Relaxed structures: TiPt2Se4Te2

In TiPt2Se4Te2, every Ti atom was replaced by Zr, Mo or Hf. Each began in the structure of TiPt2Se4Te2, and the atoms and the lattice relaxed within its symmetry.

TiPt2Se4Te2 (P-3m1), spin-polarized, relaxed in r2SCAN+rVV10:
{"group": "P-3m1", "cell": {"a": 3.792, "c": 16.694}, "sites": [["Pt", "2c", 0, 0, 0.3492], ["Se", "2d", "1/3", "2/3", 0.0854], ["Se", "2d", "1/3", "2/3", 0.4273], ["Te", "2d", "1/3", "2/3", 0.7379], ["Ti", "1a", 0, 0, 0]]}

ZrPt2Se4Te2 (P-3m1), relaxed in rVV10:
{"group": "P-3m1", "cell": {"a": 3.91, "c": 17.013}, "sites": [["Pt", "2c", 0, 0, 0.3519], ["Se", "2d", "1/3", "2/3", 0.0926], ["Se", "2d", "1/3", "2/3", 0.4293], ["Te", "2d", "1/3", "2/3", 0.7336], ["Zr", "1a", 0, 0, 0]]}

MoPt2Se4Te2 (P-3m1), spin-polarized, relaxed in rVV10:
{"group": "P-3m1", "cell": {"a": 3.915, "c": 16.201}, "sites": [["Mo", "1a", 0, 0, 0], ["Pt", "2c", 0, 0, 0.3448], ["Se", "2d", "1/3", "2/3", 0.0869], ["Se", "2d", "1/3", "2/3", 0.4259], ["Te", "2d", "1/3", "2/3", 0.7446]]}

HfPt2Se4Te2 (P-3m1), relaxed in rVV10:
{"group": "P-3m1", "cell": {"a": 3.901, "c": 17.136}, "sites": [["Hf", "1a", 0, 0, 0], ["Pt", "2c", 0, 0, 0.3526], ["Se", "2d", "1/3", "2/3", 0.0906], ["Se", "2d", "1/3", "2/3", 0.4296], ["Te", "2d", "1/3", "2/3", 0.7327]]}

HfPt2Se4Te2 (P-3m1), held on the lattice of TiPt2Se4Te2, relaxed in r2SCAN+rVV10:
{"group": "P-3m1", "cell": {"a": 3.792, "c": 16.688}, "sites": [["Hf", "1a", 0, 0, 0], ["Pt", "2c", 0, 0, 0.3536], ["Se", "2d", "1/3", "2/3", 0.0925], ["Se", "2d", "1/3", "2/3", 0.4311], ["Te", "2d", "1/3", "2/3", 0.7328]]}

HfPt2Se4Te2 (P-3m1), held on the lattice of TiPt2Se4Te2, relaxed in rVV10:
{"group": "P-3m1", "cell": {"a": 3.87, "c": 16.629}, "sites": [["Hf", "1a", 0, 0, 0], ["Pt", "2c", 0, 0, 0.3515], ["Se", "2d", "1/3", "2/3", 0.0935], ["Se", "2d", "1/3", "2/3", 0.431], ["Te", "2d", "1/3", "2/3", 0.7365]]}
